Relaxed structures: PtS2

In PtS2, a fraction x of the S atoms was replaced by Se. Every composition used one cell of 12 atoms with 8 of these sites, and the atoms and the lattice relaxed.

PtS2 (C2/m), relaxed in HSE06+D3 (VASP):
{"group": "C2/m", "cell": {"a": 6.103, "b": 3.524, "c": 10.892, "beta": 100.76}, "sites": [["Pt", "4i", 0.0811, 0, 0.2416], ["S", "4i", 0.1232, 0.5, 0.8715], ["S", "4i", 0.2143, 0, 0.6444]]}

PtS2 (C2/m), relaxed in rev-vdW-DF2 (VASP):
{"group": "C2/m", "cell": {"a": 6.18, "b": 3.568, "c": 10.569, "beta": 101.23}, "sites": [["Pt", "4i", 0.0791, 0, 0.2373], ["S", "4i", 0.1269, 0.5, 0.8808], ["S", "4i", 0.2142, 0, 0.6427]]}

PtS2 (C2/m), relaxed in r2SCAN+D3(BJ) (VASP):
{"group": "C2/m", "cell": {"a": 6.131, "b": 3.539, "c": 10.76, "beta": 100.94}, "sites": [["Pt", "4i", 0.0806, 0, 0.2415], ["S", "4i", 0.1247, 0.5, 0.8743], ["S", "4i", 0.2137, 0, 0.6412]]}

Pt4SeS7 (Pm), relaxed in rev-vdW-DF2 (VASP):
{"group": "Pm", "cell": {"a": 6.215, "b": 3.588, "c": 10.605, "beta": 101.24}, "sites": [["Pt", "1a", 0.0807, 0, 0.2332], ["Pt", "1a", 0.922, 0, 0.7651], ["Pt", "1b", 0.4217, 0.5, 0.7652], ["Pt", "1b", 0.574, 0.5, 0.232], ["S", "1a", 0.2161, 0, 0.6465], ["S", "1a", 0.371, 0, 0.1118], ["S", "1a", 0.6275, 0, 0.8819], ["S", "1b", 0.1272, 0.5, 0.8818], ["S", "1b", 0.2847, 0.5, 0.3509], ["S", "1b", 0.7154, 0.5, 0.6466], ["S", "1b", 0.8722, 0.5, 0.1183], ["Se", "1a", 0.7875, 0, 0.3667]]}

Pt4SeS7 (Pm), relaxed in r2SCAN+D3(BJ) (VASP):
{"group": "Pm", "cell": {"a": 6.166, "b": 3.559, "c": 10.8, "beta": 100.95}, "sites": [["Pt", "1a", 0.0819, 0, 0.2373], ["Pt", "1a", 0.9207, 0, 0.7611], ["Pt", "1b", 0.4206, 0.5, 0.7612], ["Pt", "1b", 0.5753, 0.5, 0.2362], ["S", "1a", 0.2159, 0, 0.6452], ["S", "1a", 0.3731, 0, 0.1185], ["S", "1a", 0.6257, 0, 0.8756], ["S", "1b", 0.1251, 0.5, 0.8755], ["S", "1b", 0.285, 0.5, 0.3524], ["S", "1b", 0.715, 0.5, 0.6454], ["S", "1b", 0.8741, 0.5, 0.1245], ["Se", "1a", 0.7876, 0, 0.3671]]}

PtSeS (P2/m), relaxed in HSE06+D3 (VASP):
{"group": "P2/m", "cell": {"a": 6.24, "b": 3.602, "c": 11.145, "beta": 100.27}, "sites": [["Pt", "2m", 0.0729, 0, 0.2417], ["Pt", "2n", 0.427, 0.5, 0.7591], ["S", "2n", 0.1275, 0.5, 0.8628], ["S", "2n", 0.2756, 0.5, 0.3465], ["Se", "2m", 0.2232, 0, 0.6335], ["Se", "2m", 0.3673, 0, 0.1169]]}

PtSeS (P2/m), relaxed in rev-vdW-DF2 (VASP):
{"group": "P2/m", "cell": {"a": 6.319, "b": 3.65, "c": 10.843, "beta": 100.43}, "sites": [["Pt", "2m", 0.0686, 0, 0.2389], ["Pt", "2n", 0.4308, 0.5, 0.762], ["S", "2n", 0.1321, 0.5, 0.8696], ["S", "2n", 0.2726, 0.5, 0.3481], ["Se", "2m", 0.2267, 0, 0.6295], ["Se", "2m", 0.3629, 0, 0.1084]]}

PtSeS (P2/m), relaxed in r2SCAN+D3(BJ) (VASP):
{"group": "P2/m", "cell": {"a": 6.263, "b": 3.617, "c": 11.06, "beta": 100.48}, "sites": [["Pt", "2m", 0.0729, 0, 0.2428], ["Pt", "2n", 0.427, 0.5, 0.7584], ["S", "2n", 0.1284, 0.5, 0.864], ["S", "2n", 0.2771, 0.5, 0.3499], ["Se", "2m", 0.2224, 0, 0.6298], ["Se", "2m", 0.3661, 0, 0.1153]]}

Pt2Se3S (P2/m), relaxed in HSE06+D3 (VASP):
{"group": "P2/m", "cell": {"a": 6.324, "b": 3.651, "c": 11.119, "beta": 101.07}, "sites": [["Pt", "2m", 0.0807, 0, 0.2346], ["Pt", "2n", 0.4267, 0.5, 0.7657], ["S", "2m", 0.3739, 0, 0.128], ["Se", "2m", 0.2157, 0, 0.6485], ["Se", "2n", 0.1298, 0.5, 0.8857], ["Se", "2n", 0.284, 0.5, 0.3581]]}

Pt2Se3S (P2/m), relaxed in rev-vdW-DF2 (VASP):
{"group": "P2/m", "cell": {"a": 6.408, "b": 3.7, "c": 10.805, "beta": 101.5}, "sites": [["Pt", "2m", 0.0789, 0, 0.2322], ["Pt", "2n", 0.4297, 0.5, 0.7686], ["S", "2m", 0.3697, 0, 0.1207], ["Se", "2m", 0.2161, 0, 0.6453], ["Se", "2n", 0.1331, 0.5, 0.8936], ["Se", "2n", 0.2836, 0.5, 0.3626]]}

Pt2Se3S (P2/m), relaxed in r2SCAN+D3(BJ) (VASP):
{"group": "P2/m", "cell": {"a": 6.347, "b": 3.665, "c": 11.061, "beta": 101.15}, "sites": [["Pt", "2m", 0.08, 0, 0.2355], ["Pt", "2n", 0.4275, 0.5, 0.7647], ["S", "2m", 0.3726, 0, 0.127], ["Se", "2m", 0.2155, 0, 0.6452], ["Se", "2n", 0.1311, 0.5, 0.8869], ["Se", "2n", 0.284, 0.5, 0.3614]]}

PtSe2 (C2/m), relaxed in HSE06+D3 (VASP):
{"group": "C2/m", "cell": {"a": 6.402, "b": 3.697, "c": 11.197, "beta": 100.98}, "sites": [["Pt", "4i", 0.0797, 0, 0.2392], ["Se", "4i", 0.1258, 0.5, 0.8777], ["Se", "4i", 0.2143, 0, 0.6426]]}

PtSe2 (C2/m), relaxed in rev-vdW-DF2 (VASP):
{"group": "C2/m", "cell": {"a": 6.496, "b": 3.752, "c": 10.861, "beta": 101.45}, "sites": [["Pt", "4i", 0.0783, 0, 0.237], ["Se", "4i", 0.1289, 0.5, 0.8852], ["Se", "4i", 0.2138, 0, 0.6383]]}

PtSe2 (C2/m), relaxed in r2SCAN+D3(BJ) (VASP):
{"group": "C2/m", "cell": {"a": 6.425, "b": 3.71, "c": 11.186, "beta": 101.02}, "sites": [["Pt", "4i", 0.0801, 0, 0.2411], ["Se", "4i", 0.1259, 0.5, 0.8774], ["Se", "4i", 0.2133, 0, 0.6388]]}
